Relaxed structures: In3GaSe3S

Biaxial strain was applied to a sheet of In3GaSe3S in its plane. Positive strain is tensile. Only the atoms relaxed in the strained cells.

A sheet of In3GaSe3S, relaxed in PBEsol:
8
Lattice="3.891 0 0 0 6.7377 0 0 0 18.2501" pbc="T T F"
S 0 0.099 6.535
Se 1.945 3.265 6.505
Ga 0 2.174 7.625
In 1.945 5.666 7.681
In 0 2.211 10.249
In 1.945 5.631 10.438
Se 1.945 3.314 11.621
Se 0 0.042 11.741

A sheet of In3GaSe3S, -1.5% biaxial strain in its plane, relaxed in PBEsol:
8
Lattice="3.8326 0 0 0 6.6367 0 0 0 18.2501" pbc="T T F"
S 0 0.092 6.508
Se 1.916 3.222 6.473
Ga 0 2.143 7.617
In 1.916 5.58 7.69
In 0 2.176 10.24
In 1.916 5.548 10.443
Se 1.916 3.259 11.648
Se 0 0.047 11.774

A sheet of In3GaSe3S, -1.5% biaxial strain in its plane, relaxed in r2SCAN:
8
Lattice="3.8683 0 0 0 6.7006 0 0 0 18.2501" pbc="T T F"
S 0 0.097 6.518
Se 1.934 3.25 6.484
Ga 0 2.163 7.609
In 1.934 5.633 7.678
In 0 2.199 10.252
In 1.934 5.6 10.45
Se 1.934 3.295 11.639
Se 0 0.042 11.763

A sheet of In3GaSe3S, -0.75% biaxial strain in its plane, relaxed in PBEsol:
8
Lattice="3.8618 0 0 0 6.6872 0 0 0 18.2501" pbc="T T F"
S 0 0.096 6.521
Se 1.931 3.243 6.489
Ga 0 2.158 7.621
In 1.931 5.623 7.685
In 0 2.194 10.245
In 1.931 5.59 10.44
Se 1.931 3.286 11.634
Se 0 0.044 11.757

A sheet of In3GaSe3S, -0.75% biaxial strain in its plane, relaxed in r2SCAN:
8
Lattice="3.8978 0 0 0 6.7516 0 0 0 18.2501" pbc="T T F"
S 0 0.1 6.532
Se 1.949 3.272 6.5
Ga 0 2.178 7.613
In 1.949 5.677 7.674
In 0 2.217 10.256
In 1.949 5.642 10.448
Se 1.949 3.323 11.626
Se 0 0.04 11.746

A sheet of In3GaSe3S, +0.75% biaxial strain in its plane, relaxed in PBEsol:
8
Lattice="3.9202 0 0 0 6.7883 0 0 0 18.2501" pbc="T T F"
S 0 0.103 6.549
Se 1.96 3.287 6.52
Ga 0 2.189 7.629
In 1.96 5.709 7.676
In 0 2.229 10.253
In 1.96 5.673 10.436
Se 1.96 3.342 11.607
Se 0 0.039 11.724

A sheet of In3GaSe3S, +0.75% biaxial strain in its plane, relaxed in r2SCAN:
8
Lattice="3.9567 0 0 0 6.8536 0 0 0 18.2501" pbc="T T F"
Se 1.978 3.317 6.53
S 0 0.107 6.56
Ga 0 2.209 7.62
In 1.978 5.765 7.665
In 0 2.251 10.264
In 1.978 5.726 10.444
Se 1.978 3.378 11.598
Se 0 0.035 11.713

A sheet of In3GaSe3S, +1.5% biaxial strain in its plane, relaxed in PBEsol:
8
Lattice="3.9493 0 0 0 6.8388 0 0 0 18.2501" pbc="T T F"
Se 1.975 3.309 6.535
S 0 0.106 6.563
Ga 0 2.205 7.632
In 1.975 5.753 7.672
In 0 2.246 10.257
In 1.975 5.714 10.434
Se 1.975 3.369 11.593
Se 0 0.036 11.707

A sheet of In3GaSe3S, +1.5% biaxial strain in its plane, relaxed in r2SCAN:
8
Lattice="3.9862 0 0 0 6.9046 0 0 0 18.2501" pbc="T T F"
Se 1.993 3.339 6.546
S 0 0.11 6.574
Ga 0 2.225 7.624
In 1.993 5.808 7.661
In 0 2.269 10.267
In 1.993 5.768 10.442
Se 1.993 3.405 11.583
Se 0 0.033 11.697
